Relaxed structures: ZrTiN2

Biaxial strain was applied to ZrTiN2 in the (0001) plane. Positive strain is tensile. Indices refer to the conventional cell of the ordered crystal (R-3m). On the cubic axes of the simpler crystal in which Zr and Ti aren't told apart, (0001) is of the type {111}. The atoms and the rest of the lattice relaxed, so that the only stress is the imposed one.

ZrTiN2 (R-3m), -1.6% biaxial strain in the (0001) plane, relaxed in PBEsol (Quantum ESPRESSO):
{"group": "R-3m", "cell": {"a": 3.056, "c": 15.365}, "sites": [["N", "6c", 0, 0, 0.2565], ["Ti", "3a", 0, 0, 0], ["Zr", "3b", 0, 0, 0.5]]}

ZrTiN2 (R-3m), -0.8% biaxial strain in the (0001) plane, relaxed in PBEsol (Quantum ESPRESSO):
{"group": "R-3m", "cell": {"a": 3.081, "c": 15.258}, "sites": [["N", "6c", 0, 0, 0.2561], ["Ti", "3a", 0, 0, 0], ["Zr", "3b", 0, 0, 0.5]]}

ZrTiN2 (R-3m), +0.8% biaxial strain in the (0001) plane, relaxed in PBEsol (Quantum ESPRESSO):
{"group": "R-3m", "cell": {"a": 3.131, "c": 15.055}, "sites": [["N", "6c", 0, 0, 0.2555], ["Ti", "3a", 0, 0, 0], ["Zr", "3b", 0, 0, 0.5]]}

ZrTiN2 (R-3m), +1.6% biaxial strain in the (0001) plane, relaxed in PBEsol (Quantum ESPRESSO):
{"group": "R-3m", "cell": {"a": 3.156, "c": 14.958}, "sites": [["N", "6c", 0, 0, 0.2552], ["Ti", "3a", 0, 0, 0], ["Zr", "3b", 0, 0, 0.5]]}

ZrTiN2 (R-3m), +1.6% biaxial strain in the (0001) plane, other dimensions held, relaxed in PBEsol (Quantum ESPRESSO):
{"group": "R-3m", "cell": {"a": 3.156, "c": 15.153}, "sites": [["N", "6c", 0, 0, 0.2552], ["Ti", "3a", 0, 0, 0], ["Zr", "3b", 0, 0, 0.5]]}
